CrRuGa (P3m1)

This crystal was derived from CrIrGa (P3m1) by replacing Ir by Ru.

How was it computed?
Our DFT code relaxed the cell in r2SCAN, with our DFT code's soft PAW datasets, plane waves to 500 eV, Gaussian smearing of 0.1 eV. That geometry also served for MS2 (VASP). A copy was also relaxed with the machine-learned potential MACE-MPA-0.

Computing times, on virtual CPUs of a shared AMD EPYC server
Method | k-points | One run
r2SCAN (our DFT code) | 10×10×7 | 98 s on 1 CPU
MS2 (VASP) | 10×10×7 | not given
r2SCAN+SOC (VASP) | 10×10×7 | not given
rMGGAC (VASP) | 10×10×7 | not given
MACE-MPA-0 | n/a | under 1 s on 1 CPU
PBEsol+DMFT (w2dynamics) | 12×12×8 | not given
One run is the wall time to compute the 6-atom cell from scratch, at fixed geometry with those k-points, plus any analysis of its bands, orbitals and charges, which differs between methods. DMFT's k-points and times are for primitive cells, which can have fewer atoms, and one run covers its bands and all the iterations of its loop.

r2SCAN tends to overstate a metal's moments. Bulk CrRuGa was computed with parallel spins. At its relaxed geometry under PBEsol, one antiparallel start ends within 15 meV per magnetic atom, so the true order is left open. That test may not hold for r2SCAN, which finds much larger moments.

What does the calculation predict?
Property | Method and value
Formation energy (eV/atom) | r2SCAN gives −0.129, MACE-MPA-0 gives −0.128
Spin moment per atom (μB) | r2SCAN gives 0.96, MS2 gives 0.86
Volume per atom (Å³) | r2SCAN gives 13.68, MACE-MPA-0 gives 13.60
Bulk modulus (GPa) | r2SCAN gives 179, MACE-MPA-0 gives 169

It has no band gap in r2SCAN, and the states at the Fermi level are mainly Cr d and Ru d. Dynamical mean-field theory (PBEsol+DMFT in w2dynamics; U = 4.5 eV and J = 0.7 eV on Cr d; U = 4.7 eV and J = 0.62 eV on Ru d) describes the paramagnet at 600 K. Such results depend on U and J. The paramagnet is a bad metal, in which d electrons of Cr scatter too strongly to form quasiparticles, so it has no mass enhancement. It has unscreened d moments of up to 3.1 μB.

What is known of its stability?
At 0 K, PBEsol in our DFT code finds no imaginary vibration at the zone centre.

Where are the atoms?
data_CrRuGa
_symmetry_space_group_name_H-M 'P3m1'
_symmetry_Int_Tables_number 156
_cell_length_a 4.244
_cell_length_b 4.244
_cell_length_c 5.261
_cell_angle_alpha 90
_cell_angle_beta 90
_cell_angle_gamma 120
loop_
_atom_site_label
_atom_site_fract_x
_atom_site_fract_y
_atom_site_fract_z
Cr1 0 0 0.9872
Cr2 0.3333 0.6667 0.1756
Ga1 0.3333 0.6667 0.6793
Ga2 0.6667 0.3333 0.3285
Ru1 0 0 0.4846
Ru2 0.6667 0.3333 0.837